Tetragonal MgLa2Al7 from first principles

The starting structure is a calculated one from the Alexandria database (agm003511219).

r2SCAN: meta-GGA DFT, gave the structure
PBEsol: plane-wave DFT, relaxed for itself
PET-OMat-S: machine-learned potential, relaxed for itself

Computing times, on virtual CPUs of a shared Intel Xeon server
Method | k-points | One run
r2SCAN | 7×7×3 | 69 s on 1 CPU
PBEsol | 7×7×3 | 45 s on 1 CPU
r2SCAN+D3(BJ)-ATM | 7×7×3 | 40 s on 1 CPU
HSE06 | 7×7×3 | 98 s on 4 CPUs
HISS | 7×7×3 | 1.7 min on 4 CPUs
PET-OMat-S | n/a | under 1 s on 1 CPU
One run is the wall time to compute the 10-atom cell from scratch, at fixed geometry with those k-points, plus any analysis of its bands, orbitals and charges, which differs between methods.

The resistivity is only the part that phonons cause in a perfect, ordered crystal, by the Boltzmann equation with harmonic phonons and no thermal expansion. In tests, half of 74 compounds measured 1.1 to 2 times r2SCAN's value, or 1.2 to 2.1 times PBEsol's, in part from their defects. A quarter measured more, carbides often several times as much, and a few about a third less than was computed. The mean over directions is the inverse of the mean conductivity, and is near a polycrystal's value.

Formation energy (eV/atom): r2SCAN gives −0.373, PBEsol gives −0.324, PET-OMat-S gives −0.354
Volume per atom (Å³): r2SCAN gives 21.83, PBEsol gives 21.35, PET-OMat-S gives 21.89
Resistivity from phonons at 300 K (mean over directions), in μΩ cm: r2SCAN gives 38.6, PBEsol gives 33.4
Bulk modulus (GPa): PBEsol gives 69, PET-OMat-S gives 64

It has no band gap in r2SCAN, and the states at the Fermi level are mainly Al p and La d. It has none in HSE06 or HISS either.

At 0 K, r2SCAN finds no imaginary vibration in a supercell of 180 atoms.

data_MgLa2Al7
_symmetry_space_group_name_H-M 'P-4m2'
_symmetry_Int_Tables_number 115
_cell_length_a 4.393
_cell_length_b 4.393
_cell_length_c 11.314
_cell_angle_alpha 90
_cell_angle_beta 90
_cell_angle_gamma 90
loop_
_atom_site_label
_atom_site_fract_x
_atom_site_fract_y
_atom_site_fract_z
Mg1 0 0 0
Al1 0.5 0.5 0
Al2 0.5 0.5 0.5
Al3 0 0 0.5
Al4 0.5 0 0.3677
Al5 0.5 0 0.1422
La1 0 0.5 0.2587